Relaxed structures: Mg2Zn3Te5

Films of Mg2Zn3Te5 with (100) faces were cut to different thicknesses. Each has the bulk's composition, and bare surfaces. Indices refer to the conventional cell of the ordered crystal (I-4m2). On the cubic axes of the simpler crystal in which Mg and Zn aren't told apart, (100) is of the type {110}. The in-plane lattice was held at the bulk's, and all atoms relaxed.

Mg2Zn3Te5 (I-4m2), relaxed in HSE06:
{"group": "I-4m2", "cell": {"a": 4.423, "c": 31.561}, "sites": [["Mg", "4e", 0, 0, 0.3989], ["Te", "2d", 0, 0.5, 0.75], ["Te", "4f", 0, 0.5, 0.1545], ["Te", "4f", 0, 0.5, 0.5478], ["Zn", "2a", 0, 0, 0], ["Zn", "4e", 0, 0, 0.2023]]}

The (100) surface of Mg2Zn3Te5 (I-4m2), 4.4 Å film, relaxed in HSE06:
20
Lattice="31.6353 0 0 0 4.4165 0 0 0 15.1877" pbc="T T F"
Te 29.98 0 6.133
Te 4.568 0 6.212
Te 17.036 0 6.272
Te 10.779 0 6.392
Te 23.424 0 6.374
Mg 28.79 2.208 7.179
Mg 3.401 2.208 7.28
Zn 9.693 2.208 7.293
Zn 16.041 2.208 7.296
Zn 22.374 2.208 7.344
Zn 6.557 0 7.844
Zn 0.223 0 7.891
Mg 19.218 0 7.908
Zn 25.51 0 7.894
Mg 12.972 0 8.009
Te 7.606 2.208 8.813
Te 26.597 2.208 8.795
Te 1.219 2.208 8.916
Te 20.386 2.208 8.975
Te 14.162 2.208 9.054

The (100) surface of Mg2Zn3Te5 (I-4m2), 4.4 Å film, relaxed in PBEsol:
20
Lattice="31.3643 0 0 0 4.3753 0 0 0 15.1877" pbc="T T F"
Te 29.725 0 6.15
Te 4.572 0 6.211
Te 16.879 0 6.263
Te 23.223 0 6.341
Te 10.631 0 6.373
Mg 28.541 2.188 7.243
Mg 3.402 2.188 7.316
Zn 9.587 2.188 7.309
Zn 15.909 2.188 7.301
Zn 22.194 2.188 7.324
Zn 0.227 0 7.886
Zn 6.512 0 7.864
Mg 12.859 0 7.944
Mg 19.084 0 7.871
Zn 25.269 0 7.879
Te 7.54 2.188 8.846
Te 26.313 2.188 8.815
Te 1.197 2.188 8.925
Te 14.043 2.188 9.038
Te 20.254 2.188 8.977

The (100) surface of Mg2Zn3Te5 (I-4m2), 4.4 Å film, relaxed in r2SCAN:
20
Lattice="31.5033 0 0 0 4.4083 0 0 0 15.1877" pbc="T T F"
Te 29.856 0 6.149
Te 4.572 0 6.218
Te 16.96 0 6.27
Te 10.701 0 6.389
Te 23.325 0 6.358
Mg 28.668 2.204 7.205
Mg 3.403 2.204 7.292
Zn 9.638 2.204 7.298
Zn 15.978 2.204 7.292
Zn 22.292 2.204 7.331
Zn 0.226 0 7.895
Zn 6.54 0 7.856
Mg 19.155 0 7.896
Zn 25.389 0 7.889
Mg 12.916 0 7.983
Te 7.573 2.204 8.829
Te 26.453 2.204 8.798
Te 1.208 2.204 8.918
Te 14.104 2.204 9.039
Te 20.324 2.204 8.969

The (100) surface of Mg2Zn3Te5 (I-4m2), 6.6 Å film, relaxed in HSE06:
30
Lattice="31.6353 0 0 0 4.4165 0 0 0 17.3753" pbc="T T F"
Te 4.873 0 6.323
Te 10.889 0 6.293
Te 17.283 0 6.295
Te 30.145 0 6.323
Te 23.718 0 6.366
Mg 3.417 2.208 6.869
Mg 28.694 2.208 6.867
Zn 9.665 2.208 6.964
Zn 16.061 2.208 6.964
Zn 22.47 2.208 6.978
Zn 6.109 0 8.688
Mg 12.341 0 8.688
Mg 18.741 0 8.688
Zn 25.037 0 8.688
Zn 31.391 0 8.688
Te 1.337 2.208 8.688
Te 7.693 2.208 8.688
Te 14.086 2.208 8.688
Te 20.483 2.208 8.688
Te 26.611 2.208 8.688
Zn 9.665 2.208 10.411
Zn 16.061 2.208 10.411
Zn 22.47 2.208 10.397
Mg 3.417 2.208 10.507
Mg 28.694 2.208 10.509
Te 23.718 0 11.009
Te 4.873 0 11.052
Te 10.889 0 11.082
Te 17.283 0 11.08
Te 30.145 0 11.053

The (100) surface of Mg2Zn3Te5 (I-4m2), 6.6 Å film, relaxed in PBEsol:
30
Lattice="31.3643 0 0 0 4.3753 0 0 0 17.3753" pbc="T T F"
Te 4.877 0 6.328
Te 10.775 0 6.291
Te 17.123 0 6.292
Te 29.919 0 6.328
Te 23.521 0 6.381
Mg 3.401 2.188 6.898
Mg 28.447 2.188 6.895
Zn 9.588 2.188 7.015
Zn 15.937 2.188 7.013
Zn 22.297 2.188 7.028
Zn 6.05 0 8.688
Mg 12.203 0 8.688
Mg 18.554 0 8.688
Zn 24.795 0 8.688
Zn 31.101 0 8.688
Te 1.297 2.188 8.688
Te 7.609 2.188 8.688
Te 13.959 2.188 8.688
Te 20.307 2.188 8.688
Te 26.343 2.188 8.688
Zn 22.297 2.188 10.348
Zn 9.588 2.188 10.36
Zn 15.937 2.188 10.363
Mg 3.401 2.188 10.477
Mg 28.447 2.188 10.48
Te 4.877 0 11.047
Te 23.521 0 10.994
Te 29.919 0 11.047
Te 10.775 0 11.084
Te 17.123 0 11.083

The (100) surface of Mg2Zn3Te5 (I-4m2), 6.6 Å film, relaxed in r2SCAN:
30
Lattice="31.5033 0 0 0 4.4083 0 0 0 17.3753" pbc="T T F"
Te 4.868 0 6.322
Te 10.823 0 6.294
Te 17.198 0 6.297
Te 30.03 0 6.324
Te 23.62 0 6.373
Mg 3.407 2.204 6.866
Mg 28.574 2.204 6.865
Zn 9.625 2.204 6.988
Zn 16.003 2.204 6.99
Zn 22.395 2.204 7.005
Zn 6.08 0 8.688
Mg 12.277 0 8.688
Mg 18.66 0 8.688
Zn 24.926 0 8.688
Zn 31.257 0 8.688
Te 1.326 2.204 8.688
Te 7.651 2.204 8.688
Te 14.023 2.204 8.688
Te 20.403 2.204 8.688
Te 26.49 2.204 8.688
Zn 9.625 2.204 10.387
Zn 16.003 2.204 10.385
Zn 22.395 2.204 10.37
Mg 3.407 2.204 10.51
Mg 28.574 2.204 10.51
Te 23.62 0 11.002
Te 4.868 0 11.053
Te 10.823 0 11.082
Te 17.198 0 11.078
Te 30.03 0 11.052

The (100) surface of Mg2Zn3Te5 (I-4m2), 8.8 Å film, relaxed in HSE06:
40
Lattice="31.6353 0 0 0 4.4165 0 0 0 19.563" pbc="T T F"
Te 4.934 0 6.246
Te 10.887 0 6.231
Te 17.218 0 6.246
Te 30.163 0 6.229
Te 23.664 0 6.34
Mg 3.569 2.208 7.021
Zn 9.735 2.208 7.027
Mg 28.806 2.208 7.016
Zn 16.082 2.208 7.068
Zn 22.485 2.208 7.097
Zn 6.261 0 8.505
Mg 12.447 0 8.519
Mg 18.819 0 8.507
Zn 25.104 0 8.549
Zn 31.505 0 8.482
Te 1.403 2.208 8.715
Te 26.644 2.208 8.712
Te 7.786 2.208 8.763
Te 14.144 2.208 8.821
Te 20.516 2.208 8.803
Te 29.962 0 10.742
Te 4.698 0 10.76
Te 17.221 0 10.848
Te 23.604 0 10.8
Te 10.826 0 10.851
Zn 9.287 2.208 11.014
Mg 28.264 2.208 11.044
Mg 3.001 2.208 11.055
Zn 15.688 2.208 11.081
Zn 22.079 2.208 11.058
Zn 0.264 0 12.495
Zn 6.668 0 12.466
Mg 12.988 0 12.547
Mg 19.386 0 12.542
Zn 25.553 0 12.536
Te 7.846 2.208 13.223
Te 1.4 2.208 13.317
Te 14.346 2.208 13.334
Te 20.752 2.208 13.317
Te 26.705 2.208 13.332

The (100) surface of Mg2Zn3Te5 (I-4m2), 8.8 Å film, relaxed in PBEsol:
40
Lattice="31.3643 0 0 0 4.3753 0 0 0 19.563" pbc="T T F"
Te 10.758 0 6.218
Te 17.032 0 6.246
Te 29.939 0 6.243
Te 4.936 0 6.252
Te 23.46 0 6.379
Mg 3.588 2.188 7.115
Zn 9.648 2.188 7.062
Zn 15.941 2.188 7.12
Mg 28.602 2.188 7.118
Zn 22.312 2.188 7.167
Zn 6.217 0 8.504
Mg 12.309 0 8.506
Mg 18.642 0 8.495
Zn 31.235 0 8.488
Zn 24.873 0 8.573
Te 1.371 2.188 8.742
Te 26.381 2.188 8.737
Te 7.713 2.188 8.774
Te 20.347 2.188 8.841
Te 14.018 2.188 8.851
Te 4.665 0 10.721
Te 29.7 0 10.712
Te 10.699 0 10.826
Te 17.054 0 10.821
Te 23.395 0 10.789
Zn 9.191 2.188 10.99
Mg 2.959 2.188 11.068
Zn 15.553 2.188 11.075
Zn 21.899 2.188 11.059
Mg 27.991 2.188 11.057
Zn 0.259 0 12.443
Zn 6.63 0 12.396
Mg 12.92 0 12.445
Mg 19.271 0 12.448
Zn 25.33 0 12.501
Te 7.778 2.188 13.184
Te 1.35 2.188 13.317
Te 14.257 2.188 13.319
Te 20.618 2.188 13.311
Te 26.44 2.188 13.345

The (100) surface of Mg2Zn3Te5 (I-4m2), 8.8 Å film, relaxed in r2SCAN:
40
Lattice="31.5033 0 0 0 4.4083 0 0 0 19.563" pbc="T T F"
Te 10.817 0 6.231
Te 17.13 0 6.246
Te 30.054 0 6.234
Te 4.937 0 6.25
Te 23.568 0 6.352
Mg 3.565 2.204 7.025
Zn 9.69 2.204 7.042
Mg 28.692 2.204 7.023
Zn 16.02 2.204 7.084
Zn 22.412 2.204 7.12
Zn 6.235 0 8.514
Mg 12.384 0 8.518
Mg 18.737 0 8.508
Zn 31.37 0 8.492
Zn 24.99 0 8.561
Te 1.392 2.204 8.714
Te 26.52 2.204 8.709
Te 7.748 2.204 8.767
Te 14.086 2.204 8.821
Te 20.438 2.204 8.802
Te 29.837 0 10.742
Te 4.686 0 10.761
Te 17.144 0 10.849
Te 23.5 0 10.796
Te 10.768 0 10.854
Zn 9.239 2.204 11.002
Zn 21.987 2.204 11.049
Mg 28.135 2.204 11.045
Mg 2.985 2.204 11.055
Zn 15.618 2.204 11.071
Zn 6.66 0 12.443
Zn 0.269 0 12.479
Mg 12.94 0 12.54
Mg 19.317 0 12.538
Zn 25.442 0 12.521
Te 7.816 2.204 13.211
Te 1.379 2.204 13.317
Te 14.302 2.204 13.329
Te 20.689 2.204 13.313
Te 26.569 2.204 13.332
